Cs2InSbBrCl5 (I4mm)

This crystal was derived from Cs2InBiCl6 (Fm-3m) by replacing 16.7% of the Cl by Br in an ordered pattern, then replacing Bi by Sb.

Quantum ESPRESSO relaxed the cell in PBE, with SPMS 1.0 norm-conserving PBE pseudopotentials, cutoffs of 50 Ry for the orbitals and 200 Ry for the density, and Gaussian smearing of 0.02 eV. That geometry also served for the hybrid HSE06@PBE (GPAW). A copy was also relaxed with the machine-learned potential PET-OMat-S.

Computing times, on virtual CPUs of a shared server
Method | k-points | One run
PBE (Quantum ESPRESSO) | 4×4×4 | 3.6 min on 2 CPUs
r2SCAN (VASP) | 4×4×4 | not given
HSE06@PBE (GPAW) | 2×2×2 | not given
PET-OMat-S | n/a | under 1 s on 1 CPU
One run is the wall time to compute the 10-atom cell from scratch, at fixed geometry with those k-points, plus any analysis of its bands, orbitals and charges, which differs between methods.

A machine-learned potential finds that this structure, once disturbed, distorts and gains at least 6 meV per atom. The formation energy's elemental references include the Br2 molecule.

data_Cs2InSbBrCl5
_symmetry_space_group_name_H-M 'I4mm'
_symmetry_Int_Tables_number 107
_cell_length_a 8.027
_cell_length_b 8.027
_cell_length_c 11.67
_cell_angle_alpha 90
_cell_angle_beta 90
_cell_angle_gamma 90
loop_
_atom_site_label
_atom_site_fract_x
_atom_site_fract_y
_atom_site_fract_z
Br1 0 0 0.7615
Cl1 0.2358 0.2358 0.011
Cl2 0 0 0.2354
In1 0 0 0.494
Cs1 0 0.5 0.2292
Sb1 0 0 0.0069

In has 1 Br at 3.12 and 5 Cl at 3.01 to 3.02 Å; Sb has 1 Br at 2.86 and 5 Cl at 2.67 to 2.68 Å.

Property | PBE | HSE06@PBE | PET-OMat-S
Band gap (eV) | 0.91 | 1.36 | n/a
Formation energy (eV/atom) | −1.392 | n/a | −1.498
Volume per atom (Å³) | 37.60 | n/a | 37.87

In PBE the gap is nearly direct; the valence edge is mainly Cl p and In s.

At 0 K, PET-OMat-S finds a vibration that is very soft or unstable.